Relaxed structures: BiVO4

Films of BiVO4 with (110) faces were cut to different thicknesses. Each has the bulk's composition, and bare surfaces. The in-plane lattice was held at the bulk's, and all atoms relaxed.

The (110) surface of BiVO4 (I41/amd), 10.5 Å film, relaxed in PBE (GPAW):
24
Lattice="6.1499 -0.0001 0 -2.7393 5.5061 0 0 0 22.7369" pbc="T T F"
O 2.914 1.387 6.466
O 0.497 4.119 6.466
V 3.075 0 7.374
Bi -1.37 2.753 7.611
O 4.551 0.491 8.334
O -1.14 5.015 8.334
O 0.277 2.312 9.088
O 3.133 3.194 9.088
Bi 0 0 9.896
V 1.705 2.753 10.038
O 1.939 1.364 10.971
O 1.472 4.142 10.971
O 5.014 1.364 11.765
O -1.603 4.142 11.765
V -1.37 2.753 12.698
Bi 3.075 0 12.841
O 3.352 2.312 13.648
O 0.058 3.194 13.648
O 1.476 0.491 14.403
O 1.935 5.015 14.403
Bi 1.705 2.753 15.126
V 0 0 15.363
O -0.161 1.387 16.271
O 3.572 4.119 16.271
